Relaxed structures: SnSiC2

A uniaxial stress strained SnSiC2 along [0001]. Positive strain is tensile. The atoms and the rest of the lattice relaxed, so that the only stress is the imposed one.

SnSiC2 (P63mc), -0.5% uniaxial strain along [0001], relaxed in PBE:
{"group": "P6_3mc", "cell": {"a": 3.344, "c": 10.991}, "sites": [["C", "2a", 0, 0, 0.0128], ["C", "2b", "1/3", "2/3", 0.7344], ["Si", "2b", "1/3", "2/3", 0.5649], ["Sn", "2a", 0, 0, 0.3119]]}

SnSiC2 (P63mc), -1% uniaxial strain along [0001], relaxed in PBE:
{"group": "P6_3mc", "cell": {"a": 3.346, "c": 10.935}, "sites": [["C", "2a", 0, 0, 0.0129], ["C", "2b", "1/3", "2/3", 0.7347], ["Si", "2b", "1/3", "2/3", 0.5647], ["Sn", "2a", 0, 0, 0.3118]]}

SnSiC2 (P63mc), -1.5% uniaxial strain along [0001], relaxed in PBE:
{"group": "P6_3mc", "cell": {"a": 3.349, "c": 10.88}, "sites": [["C", "2a", 0, 0, 0.013], ["C", "2b", "1/3", "2/3", 0.7349], ["Si", "2b", "1/3", "2/3", 0.5645], ["Sn", "2a", 0, 0, 0.3116]]}

SnSiC2 (P63mc), -1.5% uniaxial strain along [0001], other dimensions held, relaxed in PBE:
{"group": "P6_3mc", "cell": {"a": 3.342, "c": 10.88}, "sites": [["C", "2a", 0, 0, 0.013], ["C", "2b", "1/3", "2/3", 0.7348], ["Si", "2b", "1/3", "2/3", 0.5645], ["Sn", "2a", 0, 0, 0.3117]]}
